Relaxed structures: Ba2SnO4

Films of Ba2SnO4 with (001) faces were cut to different thicknesses. Each has the bulk's composition, and bare surfaces. The in-plane lattice was held at the bulk's, and all atoms relaxed.

Ba2SnO4 (I4/mmm), relaxed in LDA (GPAW):
{"group": "I4/mmm", "cell": {"a": 4.103, "c": 13.121}, "sites": [["Ba", "4e", 0, 0, 0.3539], ["O", "4c", 0, 0.5, 0], ["O", "4e", 0, 0, 0.1561], ["Sn", "2a", 0, 0, 0]]}

The (001) surface of Ba2SnO4 (I4/mmm), 6.6 Å film, relaxed in LDA (GPAW):
7
Lattice="4.1029 0 0 0 4.1029 0 0 0 17.1198" pbc="T T F"
O 2.051 2.051 6.533
Ba 0 0 6.646
O 2.051 0 8.56
O 0 2.051 8.56
Sn 2.051 2.051 8.56
Ba 0 0 10.474
O 2.051 2.051 10.587

The (001) surface of Ba2SnO4 (I4/mmm), 13.2 Å film, relaxed in LDA (GPAW):
14
Lattice="4.1029 0 0 0 4.1029 0 0 0 23.7065" pbc="T T F"
O 2.051 2.051 6.543
Ba 0 0 6.663
O 2.051 0 8.569
O 0 2.051 8.569
Sn 2.051 2.051 8.564
Ba 0 0 10.494
O 2.051 2.051 10.619
O 0 0 13.087
Ba 2.051 2.051 13.212
Sn 0 0 15.142
O 2.051 0 15.138
O 0 2.051 15.138
Ba 2.051 2.051 17.043
O 0 0 17.164

The (001) surface of Ba2SnO4 (I4/mmm), 19.8 Å film, relaxed in LDA (GPAW):
21
Lattice="4.1029 0 0 0 4.1029 0 0 0 30.2931" pbc="T T F"
O 2.051 2.051 6.554
Ba 0 0 6.674
O 2.051 0 8.58
O 0 2.051 8.58
Sn 2.051 2.051 8.576
Ba 0 0 10.505
O 2.051 2.051 10.631
O 0 0 13.098
Ba 2.051 2.051 13.228
Sn 0 0 15.147
O 2.051 0 15.147
O 0 2.051 15.147
Ba 2.051 2.051 17.065
O 0 0 17.195
O 2.051 2.051 19.663
Ba 0 0 19.789
O 2.051 0 21.713
O 0 2.051 21.713
Sn 2.051 2.051 21.717
Ba 0 0 23.619
O 2.051 2.051 23.739
